Computed properties of ZnGeIn2O5 (P3m1)

ZnGeIn2O5 was derived from CdGeGa2O5 (P3m1; itself made from Ge2Sb2Te5 by substitution) by replacing Ga by In, then replacing Cd by Zn.

Method
Structure relaxed by r2SCAN+rVV10 in the program VASP. Also run on that structure: the hybrid HSE06 (VASP). Relaxed separately: rev-vdW-DF2 (VASP).

Computing times, on virtual CPUs of a shared Intel Xeon server
Method | k-points | One run
r2SCAN+rVV10 (VASP) | 8×8×2 | not given
rev-vdW-DF2 (VASP) | 8×8×2 | not given
r2SCAN (GPAW) | 8×8×2 | 5.8 min on 2 CPUs
TASK (VASP) | 8×8×2 | not given
HSE06 (VASP) | 6×6×2 | not given
RPA@r2SCAN (VASP) | n/a | not given
One run is the wall time to compute the 9-atom cell from scratch, at fixed geometry with those k-points, plus any analysis of its bands, orbitals and charges, which differs between methods. Semilocal runs correct the energies, forces and stresses of HSE06 (VASP) for a coarse k-mesh, and a single run's time leaves them out. The RPA's time for a cell covers about twenty starts of its program, on the primitive cell and several k-meshes, which count as one run.

A machine-learned potential finds that this structure, once disturbed, distorts and gains at least 132 meV per atom. The HSE06 k-mesh is coarse, which can put its gap about 0.05 eV off.

Structure
The crystal is trigonal (P3m1). Its primitive cell in POSCAR format:
ZnGeIn2O5
1.0
3.2788 0 0
-1.6394 2.8395 0
0 0 12.1071
O In Ge Zn
5 2 1 1
Direct
0 0 0.9816
0.6667 0.3333 0.7956
0.3333 0.6667 0.2158
0.3333 0.6667 0.606
0.6667 0.3333 0.4036
0 0 0.6725
0 0 0.337
0.6667 0.3333 0.0989
0.3333 0.6667 0.889

Stability
At 0 K, rev-vdW-DF2 finds it unstable, with imaginary vibration at the zone centre (down to 144i cm⁻¹). The RPA's numerical error is about 5 meV per atom in a crystal with a clear gap and 15 in one without, or at times three times that, so it doesn't resolve smaller differences. In RPA@r2SCAN (VASP), at the r2SCAN+rVV10 geometry, this crystal's formation energy from the elements is −1.357 eV/atom.

Properties
Band gap (eV): r2SCAN+rVV10 gives 0.74, HSE06 gives 1.43, rev-vdW-DF2 gives 0.42
Formation energy (eV/atom): r2SCAN+rVV10 gives −1.402, rev-vdW-DF2 gives −1.335
Volume per atom (Å³): r2SCAN+rVV10 gives 12.52, rev-vdW-DF2 gives 12.87
Harmonic-mean electron mass (m_e): r2SCAN+rVV10 gives 0.229, HSE06 gives 0.253, rev-vdW-DF2 gives 0.207

In r2SCAN+rVV10 the gap is indirect; the valence edge is mainly O p and Ge s; the conduction edge is mainly O s, In s and Ge p. TASK in the program GPAW has no result, as it didn't converge within the allowed steps.